Computed properties of Rb4ZrPtBr12 (P-3m1)

This crystal was modelled from Rb4TiPtF12 (P-3m1; itself made from Cs2PtF6 by substitution) by replacing F by Br, then replacing Ti by Zr.

GPAW relaxed the cell in PBEsol, with GPAW's PBE PAW data sets, plane waves to 550 eV, Gaussian smearing of 0.02 eV. That geometry also served for the hybrid HSE06 (VASP). A copy was also relaxed with the machine-learned potential SevenNet-0.

Computing times, on virtual CPUs of a shared server
Method | k-points | One run
PBEsol (GPAW) | 3×3×2 | 2.5 min on 4 CPUs
HSE06 (VASP) | 2×2×1 | not given
SevenNet-0 | n/a | 1.1 s on 1 CPU
One run is the wall time to compute the 18-atom cell from scratch, at fixed geometry with those k-points, plus any analysis of its bands, orbitals and charges, which differs between methods.

Spin-orbit coupling is left out of the properties listed below, though the crystal holds Pt. The formation energy's elemental references include the Br2 molecule.

data_Rb4ZrPtBr12
_symmetry_space_group_name_H-M 'P-3m1'
_symmetry_Int_Tables_number 164
_cell_length_a 7.349
_cell_length_b 7.349
_cell_length_c 12.756
_cell_angle_alpha 90
_cell_angle_beta 90
_cell_angle_gamma 120
loop_
_atom_site_label
_atom_site_fract_x
_atom_site_fract_y
_atom_site_fract_z
Br1 0.3343 0.1672 0.3812
Br2 0.1605 0.321 0.1101
Zr1 0 0 0.5
Rb1 0.3333 0.6667 0.3948
Rb2 0.6667 0.3333 0.1098
Pt1 0 0 0

Zr has 6 Br at 2.61 Å; Pt has 6 Br at 2.48 Å.

Method | Band gap (eV) | Formation energy (eV/atom) | Volume per atom (Å³) | Harmonic-mean electron mass (m_e)
PBEsol | 1.37 | −1.454 | 33.14 | 0.825
HSE06 | 2.48 | n/a | n/a | n/a
SevenNet-0 | n/a | −1.425 | 36.99 | n/a

In PBEsol the gap is nearly direct; the valence edge is mainly Br p; the conduction edge is mainly Pt d and Br p. Local-orbital PBE in the program CP2K disagrees on the harmonic-mean electron mass, giving 1.046 m_e.

At 0 K, SevenNet-0 finds almost no stiffness against one strain.